Relaxed structures: SnO2

In SnO2, one Sn atom in 8 was replaced by Si or In. All runs used one cell of 24 atoms, in which the atoms and the lattice relaxed.

Si substituting for Sn in SnO2 (P42/mnm), 1 in 8, relaxed in PBEsol (VASP):
{"group": "Immm", "cell": {"a": 6.664, "b": 6.664, "c": 12.585}, "sites": [["O", "4e", 0.1975, 0, 0], ["O", "4f", 0.2119, 0, 0.5], ["O", "8l", 0, 0.306, 0.372], ["O", "8l", 0, 0.3182, 0.1082], ["O", "8m", 0.1931, 0, 0.2489], ["Si", "2d", 0, 0.5, 0], ["Sn", "2b", 0, 0.5, 0.5], ["Sn", "4i", 0, 0, 0.1226], ["Sn", "4i", 0, 0, 0.3778], ["Sn", "4j", 0, 0.5, 0.2426]]}

In substituting for Sn in SnO2 (P42/mnm), 1 in 8, relaxed in PBEsol (VASP):
{"group": "Immm", "cell": {"a": 6.775, "b": 6.808, "c": 12.908}, "sites": [["In", "2d", 0, 0.5, 0], ["O", "4g", 0, 0.1895, 0], ["O", "4h", 0, 0.1931, 0.5], ["O", "8l", 0, 0.1941, 0.2485], ["O", "8m", 0.1927, 0.5, 0.3753], ["O", "8m", 0.1988, 0.5, 0.1304], ["Sn", "2b", 0, 0.5, 0.5], ["Sn", "4i", 0, 0, 0.1238], ["Sn", "4i", 0, 0, 0.3739], ["Sn", "4j", 0, 0.5, 0.25]]}
